Computed properties of ScBSb2 (Amm2)

ScBSb2 was derived from AlBN2 (Amm2; itself made from BN by substitution) by replacing Al by Sc, then replacing N by Sb.

Method
We optimised the atoms and lattice with plane-wave PBEsol in VASP, keeping the symmetry. We then ran r2SCAN (VASP) on the result. For comparison we relaxed it with the machine-learned potential SevenNet-0.

Computing times, on virtual CPUs of a shared server
Method | k-points | One run
PBEsol (VASP) | 2×7×7 | 2.7 min on 4 CPUs
r2SCAN (VASP) | 2×7×7 | 16 min on 4 CPUs
SevenNet-0 | n/a | under 1 s on 1 CPU
One run is the wall time to compute the 16-atom cell from scratch, at fixed geometry with those k-points, plus any analysis of its bands, orbitals and charges, which differs between methods.

The cell's proportions changed by 31% as it relaxed. A machine-learned potential finds that this structure, once disturbed, distorts and gains at least 144 meV per atom. The density of states is a broadened average over interpolated bands, and can be 20% or more from the value at the Fermi level itself.

Properties
Property | Method and value
Formation energy (eV/atom) | PBEsol gives 0.098, SevenNet-0 gives −0.048
Volume per atom (Å³) | PBEsol gives 20.62, SevenNet-0 gives 21.53
Density of states within 0.4 eV of E_F (states/eV per atom) | PBEsol gives 0.51, r2SCAN gives 0.46

It has no band gap in PBEsol, and the states at the Fermi level are mainly Sc d and Sb p.

Stability
At 0 K, SevenNet-0 finds it unstable, with imaginary vibration at the zone centre (down to 301i cm⁻¹). In PBEsol it is unstable against its elements.

Structure
The crystal is orthorhombic (Amm2). Its primitive cell in POSCAR format:
ScBSb2
1.0
20.1549 0 0
0 2.8008 2.9217
0 -2.8008 2.9217
B Sb Sc
4 8 4
Direct
0.5 0.5287 0.5287
0.109 0.0008 0.0008
0 0.4904 0.4904
0.891 0.0008 0.0008
0.5 0.9146 0.9146
0.3968 0.3783 0.3783
0.2169 0.8862 0.8862
0.107 0.3857 0.3857
0 0.8715 0.8715
0.893 0.3857 0.3857
0.7831 0.8862 0.8862
0.6032 0.3783 0.3783
0.3571 0.8866 0.8866
0.2562 0.393 0.393
0.7438 0.393 0.393
0.6429 0.8866 0.8866